Relaxed structures: Pb3Ti2SnO9

Biaxial strain was applied to Pb3Ti2SnO9 in the (001) plane. Positive strain is tensile. The atoms and the rest of the lattice relaxed, so that the only stress is the imposed one.

Pb3Ti2SnO9 (P4mm), -1.5% biaxial strain in the (001) plane, relaxed in PBEsol (VASP):
{"group": "P4mm", "cell": {"a": 3.883, "c": 13.077}, "sites": [["O", "1b", 0.5, 0.5, 0.3469], ["O", "1b", 0.5, 0.5, 0.669], ["O", "1b", 0.5, 0.5, 0.9907], ["O", "2c", 0, 0.5, 0.1505], ["O", "2c", 0, 0.5, 0.5078], ["O", "2c", 0, 0.5, 0.8285], ["Pb", "1a", 0, 0, 0.0283], ["Pb", "1a", 0, 0, 0.388], ["Pb", "1a", 0, 0, 0.7079], ["Sn", "1b", 0.5, 0.5, 0.1964], ["Ti", "1b", 0.5, 0.5, 0.5338], ["Ti", "1b", 0.5, 0.5, 0.8556]]}

Pb3Ti2SnO9 (P4mm), -0.75% biaxial strain in the (001) plane, relaxed in PBEsol (VASP):
{"group": "P4mm", "cell": {"a": 3.913, "c": 12.715}, "sites": [["O", "1b", 0.5, 0.5, 0.3485], ["O", "1b", 0.5, 0.5, 0.671], ["O", "1b", 0.5, 0.5, 0.9945], ["O", "2c", 0, 0.5, 0.1515], ["O", "2c", 0, 0.5, 0.5085], ["O", "2c", 0, 0.5, 0.8303], ["Pb", "1a", 0, 0, 0.0261], ["Pb", "1a", 0, 0, 0.3853], ["Pb", "1a", 0, 0, 0.7056], ["Sn", "1b", 0.5, 0.5, 0.1929], ["Ti", "1b", 0.5, 0.5, 0.531], ["Ti", "1b", 0.5, 0.5, 0.8546]]}

Pb3Ti2SnO9 (P4mm), +0.75% biaxial strain in the (001) plane, relaxed in PBEsol (VASP):
{"group": "P4mm", "cell": {"a": 3.972, "c": 12.242}, "sites": [["O", "1b", 0.5, 0.5, 0.3504], ["O", "1b", 0.5, 0.5, 0.6735], ["O", "1b", 0.5, 0.5, 0.999], ["O", "2c", 0, 0.5, 0.1545], ["O", "2c", 0, 0.5, 0.5096], ["O", "2c", 0, 0.5, 0.8326], ["Pb", "1a", 0, 0, 0.0243], ["Pb", "1a", 0, 0, 0.3819], ["Pb", "1a", 0, 0, 0.7023], ["Sn", "1b", 0.5, 0.5, 0.1873], ["Ti", "1b", 0.5, 0.5, 0.5262], ["Ti", "1b", 0.5, 0.5, 0.8519]]}

Pb3Ti2SnO9 (P4mm), +1.5% biaxial strain in the (001) plane, relaxed in PBEsol (VASP):
{"group": "P4mm", "cell": {"a": 4.002, "c": 12.096}, "sites": [["O", "1b", 0.5, 0.5, 0.3508], ["O", "1b", 0.5, 0.5, 0.6742], ["O", "1b", 0.5, 0.5, 0], ["O", "2c", 0, 0.5, 0.1558], ["O", "2c", 0, 0.5, 0.5099], ["O", "2c", 0, 0.5, 0.8332], ["Pb", "1a", 0, 0, 0.0242], ["Pb", "1a", 0, 0, 0.3812], ["Pb", "1a", 0, 0, 0.7016], ["Sn", "1b", 0.5, 0.5, 0.1854], ["Ti", "1b", 0.5, 0.5, 0.5244], ["Ti", "1b", 0.5, 0.5, 0.8505]]}

Pb3Ti2SnO9 (P4mm), +1.5% biaxial strain in the (001) plane, other dimensions held, relaxed in PBEsol (VASP):
{"group": "P4mm", "cell": {"a": 4.002, "c": 12.436}, "sites": [["O", "1b", 0.5, 0.5, 0.3486], ["O", "1b", 0.5, 0.5, 0.6717], ["O", "1b", 0.5, 0.5, 0.9966], ["O", "2c", 0, 0.5, 0.1523], ["O", "2c", 0, 0.5, 0.5093], ["O", "2c", 0, 0.5, 0.8316], ["Pb", "1a", 0, 0, 0.0267], ["Pb", "1a", 0, 0, 0.3857], ["Pb", "1a", 0, 0, 0.7056], ["Sn", "1b", 0.5, 0.5, 0.1884], ["Ti", "1b", 0.5, 0.5, 0.5277], ["Ti", "1b", 0.5, 0.5, 0.8528]]}
